Relaxed structures: BaPtAs2

In BaPtAs2, every As atom was replaced by P or Sb. Each began in the structure of BaPtAs2, and the atoms and the lattice relaxed within its symmetry.

BaPtAs2 (P2/m), relaxed in r2SCAN (our DFT code):
{"group": "P2/m", "cell": {"a": 4.832, "b": 4.068, "c": 5.306, "beta": 101.82}, "sites": [["As", "2n", 0.254, 0.5, 0.6248], ["Ba", "1a", 0, 0, 0], ["Pt", "1g", 0.5, 0, 0.5]]}

BaPtAs2 (P2/m), relaxed in PBEsol (our DFT code):
{"group": "P2/m", "cell": {"a": 4.739, "b": 4.071, "c": 5.203, "beta": 102.01}, "sites": [["As", "2n", 0.2588, 0.5, 0.6328], ["Ba", "1a", 0, 0, 0], ["Pt", "1g", 0.5, 0, 0.5]]}

BaPtAs2 (P2/m), relaxed in optB88-vdW (VASP):
{"group": "P2/m", "cell": {"a": 4.831, "b": 4.117, "c": 5.289, "beta": 102.78}, "sites": [["As", "2n", 0.2591, 0.5, 0.6371], ["Ba", "1a", 0, 0, 0], ["Pt", "1g", 0.5, 0, 0.5]]}

BaPtAs2 (P2/m), relaxed in BEEF-vdW (VASP):
{"group": "P2/m", "cell": {"a": 4.875, "b": 4.145, "c": 5.338, "beta": 101.54}, "sites": [["As", "2n", 0.2553, 0.5, 0.6289], ["Ba", "1a", 0, 0, 0], ["Pt", "1g", 0.5, 0, 0.5]]}

BaPtAs2 (P2/m), relaxed in MS2 (VASP):
{"group": "P2/m", "cell": {"a": 4.769, "b": 4.069, "c": 5.271, "beta": 101.55}, "sites": [["As", "2n", 0.2567, 0.5, 0.6257], ["Ba", "1a", 0, 0, 0], ["Pt", "1g", 0.5, 0, 0.5]]}

BaPtAs2 (P2/m), relaxed in HSE06 (our DFT code):
{"group": "P2/m", "cell": {"a": 4.809, "b": 4.061, "c": 5.303, "beta": 101.15}, "sites": [["As", "2n", 0.2521, 0.5, 0.6231], ["Ba", "1a", 0, 0, 0], ["Pt", "1g", 0.5, 0, 0.5]]}

BaPtAs2 (P2/m), relaxed in HISS+SOC (our DFT code):
{"group": "P2/m", "cell": {"a": 4.82, "b": 4.023, "c": 5.316, "beta": 101.08}, "sites": [["As", "2n", 0.2498, 0.5, 0.62], ["Ba", "1a", 0, 0, 0], ["Pt", "1g", 0.5, 0, 0.5]]}

BaPtP2 (P2/m), relaxed in BEEF-vdW (VASP):
{"group": "P2/m", "cell": {"a": 4.602, "b": 3.964, "c": 5.305, "beta": 98.45}, "sites": [["Ba", "1a", 0, 0, 0], ["P", "2n", 0.2338, 0.5, 0.6023], ["Pt", "1g", 0.5, 0, 0.5]]}

BaPtP2 (P2/m), relaxed in MS2 (VASP):
{"group": "P2/m", "cell": {"a": 4.54, "b": 3.912, "c": 5.269, "beta": 99.12}, "sites": [["Ba", "1a", 0, 0, 0], ["P", "2n", 0.2353, 0.5, 0.602], ["Pt", "1g", 0.5, 0, 0.5]]}

BaPtP2 (P2/m), relaxed in HISS+SOC (our DFT code):
{"group": "P2/m", "cell": {"a": 4.579, "b": 3.879, "c": 5.27, "beta": 98.15}, "sites": [["Ba", "1a", 0, 0, 0], ["P", "2n", 0.2331, 0.5, 0.5963], ["Pt", "1g", 0.5, 0, 0.5]]}

BaPtSb2 (P2/m), relaxed in PBEsol (our DFT code):
{"group": "P2/m", "cell": {"a": 5.152, "b": 4.299, "c": 5.318, "beta": 107.13}, "sites": [["Ba", "1a", 0, 0, 0], ["Pt", "1g", 0.5, 0, 0.5], ["Sb", "2n", 0.2944, 0.5, 0.6726]]}

BaPtSb2 (P2/m), relaxed in optB88-vdW (VASP):
{"group": "P2/m", "cell": {"a": 5.243, "b": 4.341, "c": 5.443, "beta": 107.25}, "sites": [["Ba", "1a", 0, 0, 0], ["Pt", "1g", 0.5, 0, 0.5], ["Sb", "2n", 0.2917, 0.5, 0.6718]]}

BaPtSb2 (P2/m), relaxed in BEEF-vdW (VASP):
{"group": "P2/m", "cell": {"a": 5.277, "b": 4.382, "c": 5.519, "beta": 106.11}, "sites": [["Ba", "1a", 0, 0, 0], ["Pt", "1g", 0.5, 0, 0.5], ["Sb", "2n", 0.2849, 0.5, 0.66]]}

BaPtSb2 (P2/m), relaxed in MS2 (VASP):
{"group": "P2/m", "cell": {"a": 5.168, "b": 4.292, "c": 5.396, "beta": 106.63}, "sites": [["Ba", "1a", 0, 0, 0], ["Pt", "1g", 0.5, 0, 0.5], ["Sb", "2n", 0.2904, 0.5, 0.6631]]}

BaPtSb2 (P2/m), relaxed in HSE06 (our DFT code):
{"group": "P2/m", "cell": {"a": 5.201, "b": 4.301, "c": 5.478, "beta": 105.96}, "sites": [["Ba", "1a", 0, 0, 0], ["Pt", "1g", 0.5, 0, 0.5], ["Sb", "2n", 0.2816, 0.5, 0.6544]]}

BaPtSb2 (P2/m), relaxed in HISS+SOC (our DFT code):
{"group": "P2/m", "cell": {"a": 5.209, "b": 4.268, "c": 5.507, "beta": 105.48}, "sites": [["Ba", "1a", 0, 0, 0], ["Pt", "1g", 0.5, 0, 0.5], ["Sb", "2n", 0.2778, 0.5, 0.649]]}

BaPtSb2 (P2/m), held on the lattice of BaPtAs2, relaxed in r2SCAN (our DFT code):
{"group": "P2/m", "cell": {"a": 4.832, "b": 4.068, "c": 5.305, "beta": 101.83}, "sites": [["Ba", "1a", 0, 0, 0], ["Pt", "1g", 0.5, 0, 0.5], ["Sb", "2n", 0.277, 0.5, 0.6718]]}

BaPtSb2 (P2/m), held on the lattice of BaPtAs2, relaxed in PBEsol (our DFT code):
{"group": "P2/m", "cell": {"a": 4.739, "b": 4.07, "c": 5.202, "beta": 102.01}, "sites": [["Ba", "1a", 0, 0, 0], ["Pt", "1g", 0.5, 0, 0.5], ["Sb", "2n", 0.2925, 0.5, 0.6914]]}

BaPtSb2 (P2/m), held on the lattice of BaPtAs2, relaxed in BEEF-vdW (VASP):
{"group": "P2/m", "cell": {"a": 4.872, "b": 4.145, "c": 5.34, "beta": 101.56}, "sites": [["Ba", "1a", 0, 0, 0], ["Pt", "1g", 0.5, 0, 0.5], ["Sb", "2n", 0.2787, 0.5, 0.6747]]}

BaPtSb2 (P2/m), held on the lattice of BaPtAs2, relaxed in MS2 (VASP):
{"group": "P2/m", "cell": {"a": 4.77, "b": 4.069, "c": 5.271, "beta": 101.54}, "sites": [["Ba", "1a", 0, 0, 0], ["Pt", "1g", 0.5, 0, 0.5], ["Sb", "2n", 0.283, 0.5, 0.678]]}

BaPtSb2 (P2/m), held on the lattice of BaPtAs2, relaxed in HSE06 (our DFT code):
{"group": "P2/m", "cell": {"a": 4.809, "b": 4.06, "c": 5.303, "beta": 101.16}, "sites": [["Ba", "1a", 0, 0, 0], ["Pt", "1g", 0.5, 0, 0.5], ["Sb", "2n", 0.2744, 0.5, 0.6698]]}

BaPtSb2 (P2/m), held on the lattice of BaPtAs2, relaxed in HISS+SOC (our DFT code):
{"group": "P2/m", "cell": {"a": 4.821, "b": 4.022, "c": 5.315, "beta": 101.08}, "sites": [["Ba", "1a", 0, 0, 0], ["Pt", "1g", 0.5, 0, 0.5], ["Sb", "2n", 0.2713, 0.5, 0.6652]]}
